Relaxed structures: Cs2LiCoC6N6

In Cs2LiCoC6N6, every Li atom was replaced by Na or K. Each began in the structure of Cs2LiCoC6N6, and the atoms and the lattice relaxed within its symmetry.

Cs2LiCoC6N6 (Fm-3m), relaxed in HSE06 (VASP):
{"group": "Fm-3m", "cell": {"a": 10.532}, "sites": [["C", "24e", 0, 0, 0.3219], ["Co", "4b", 0, 0, 0.5], ["Cs", "8c", 0.25, 0.25, 0.25], ["Li", "4a", 0, 0, 0], ["N", "24e", 0, 0, 0.2115]]}

Cs2LiCoC6N6 (Fm-3m), relaxed in PBEsol (VASP):
{"group": "Fm-3m", "cell": {"a": 10.396}, "sites": [["C", "24e", 0, 0, 0.3223], ["Co", "4b", 0, 0, 0.5], ["Cs", "8c", 0.25, 0.25, 0.25], ["Li", "4a", 0, 0, 0], ["N", "24e", 0, 0, 0.2094]]}

Cs2LiCoC6N6 (Fm-3m), relaxed in r2SCAN (VASP):
{"group": "Fm-3m", "cell": {"a": 10.447}, "sites": [["C", "24e", 0, 0, 0.3211], ["Co", "4b", 0, 0, 0.5], ["Cs", "8c", 0.25, 0.25, 0.25], ["Li", "4a", 0, 0, 0], ["N", "24e", 0, 0, 0.2094]]}

Cs2LiCoC6N6 (Fm-3m), relaxed in rSCAN (VASP):
{"group": "Fm-3m", "cell": {"a": 10.437}, "sites": [["C", "24e", 0, 0, 0.3213], ["Co", "4b", 0, 0, 0.5], ["Cs", "8c", 0.25, 0.25, 0.25], ["Li", "4a", 0, 0, 0], ["N", "24e", 0, 0, 0.2097]]}

Cs2NaCoC6N6 (Fm-3m), unstable to distortion according to a learned potential, relaxed in PBEsol (VASP):
{"group": "Fm-3m", "cell": {"a": 10.846}, "sites": [["C", "24e", 0, 0, 0.3299], ["Co", "4b", 0, 0, 0.5], ["Cs", "8c", 0.25, 0.25, 0.25], ["N", "24e", 0, 0, 0.2217], ["Na", "4a", 0, 0, 0]]}

Cs2NaCoC6N6 (Fm-3m), unstable to distortion according to a learned potential, relaxed in r2SCAN (VASP):
{"group": "Fm-3m", "cell": {"a": 10.856}, "sites": [["C", "24e", 0, 0, 0.3282], ["Co", "4b", 0, 0, 0.5], ["Cs", "8c", 0.25, 0.25, 0.25], ["N", "24e", 0, 0, 0.2207], ["Na", "4a", 0, 0, 0]]}

Cs2NaCoC6N6 (Fm-3m), unstable to distortion according to a learned potential, relaxed in rSCAN (VASP):
{"group": "Fm-3m", "cell": {"a": 10.837}, "sites": [["C", "24e", 0, 0, 0.3283], ["Co", "4b", 0, 0, 0.5], ["Cs", "8c", 0.25, 0.25, 0.25], ["N", "24e", 0, 0, 0.2208], ["Na", "4a", 0, 0, 0]]}

Cs2KCoC6N6 (Fm-3m), unstable to distortion according to a learned potential, relaxed in PBEsol (VASP):
{"group": "Fm-3m", "cell": {"a": 11.443}, "sites": [["C", "24e", 0, 0, 0.3389], ["Co", "4b", 0, 0, 0.5], ["Cs", "8c", 0.25, 0.25, 0.25], ["K", "4a", 0, 0, 0], ["N", "24e", 0, 0, 0.2363]]}

Cs2KCoC6N6 (Fm-3m), unstable to distortion according to a learned potential, relaxed in r2SCAN (VASP):
{"group": "Fm-3m", "cell": {"a": 11.482}, "sites": [["C", "24e", 0, 0, 0.3377], ["Co", "4b", 0, 0, 0.5], ["Cs", "8c", 0.25, 0.25, 0.25], ["K", "4a", 0, 0, 0], ["N", "24e", 0, 0, 0.236]]}

Cs2KCoC6N6 (Fm-3m), unstable to distortion according to a learned potential, relaxed in rSCAN (VASP):
{"group": "Fm-3m", "cell": {"a": 11.474}, "sites": [["C", "24e", 0, 0, 0.3379], ["Co", "4b", 0, 0, 0.5], ["Cs", "8c", 0.25, 0.25, 0.25], ["K", "4a", 0, 0, 0], ["N", "24e", 0, 0, 0.2363]]}
